Relaxed structures: PbSiC2

One point defect at a time was put into PbSiC2: Si vacancy; Pb-on-Si antisite; Pb interstitial. The perfect cell has 32 atoms. Its lattice was held, and the atoms relaxed.

A neutral Si vacancy in PbSiC2 (P-4m2), 32-atom cell, spin-polarized, relaxed in PBE (GPAW):
{"group": "I-42m", "cell": {"a": 9.58, "c": 9.814}, "sites": [["C", "8i", 0.1191, 0.1191, 0.3984], ["C", "8i", 0.1536, 0.1536, 0.8826], ["C", "16j", 0.1218, 0.3726, 0.5967], ["Pb", "16j", 0.0031, 0.2505, 0.2457], ["Si", "2b", 0, 0, 0.5], ["Si", "4c", 0, 0.5, 0], ["Si", "8i", 0.2401, 0.2401, 0.4991]]}

A neutral Pb-on-Si antisite in PbSiC2 (P-4m2), 32-atom cell, relaxed in PBE (GPAW):
{"group": "I-42m", "cell": {"a": 9.58, "c": 9.814}, "sites": [["C", "8i", 0.1214, 0.1214, 0.4009], ["C", "8i", 0.1442, 0.1442, 0.8841], ["C", "16j", 0.1245, 0.375, 0.0959], ["Pb", "2a", 0, 0, 0], ["Pb", "16j", 0.0014, 0.2544, 0.2534], ["Si", "2b", 0, 0, 0.5], ["Si", "4c", 0, 0.5, 0], ["Si", "8i", 0.2443, 0.2443, 0.4979]]}

A neutral Pb interstitial in PbSiC2 (P-4m2), 32-atom cell, relaxed in PBE (GPAW):
33
Lattice="0 -6.7739 -4.9071 -6.7739 0 -4.9071 0 6.7739 -4.9071" pbc="T T T"
Pb -5.011 1.673 -12.213
Pb -5.175 -1.764 -11.91
C -5.377 3.568 -10.861
C -1.685 -0.05 -10.773
C -4.914 -3.589 -10.632
C -5.024 0.03 -10.618
Si -6.607 -3.495 -9.814
Si -3.306 -0.194 -9.763
Si -6.749 -0.052 -9.788
Si -0.075 0.048 -9.788
Pb -3.09 3.063 -9.788
Si -5.079 5.052 -9.788
C -6.745 5.041 -8.97
C -3.212 -1.887 -8.945
C -6.733 1.625 -8.904
C -6.751 -5.116 -8.804
C -3.309 1.115 -8.5
Pb -5.037 -1.626 -7.667
Pb -1.7 4.984 -7.364
Pb -1.66 -1.723 -7.324
Pb -5.077 1.633 -7.346
Pb -1.583 1.557 -7.266
C -1.142 -3.492 -6.17
C -1.747 3.266 -5.903
C -1.652 -0.067 -5.766
C -5.068 -0.056 -5.7
Si -3.281 3.254 -4.881
Si -0.164 3.289 -4.95
Si -3.316 0.137 -4.813
C -0.057 -1.777 -4.052
C -3.293 1.72 -3.86
C -3.595 -1.423 -3.809
Pb -1.584 1.556 -2.497
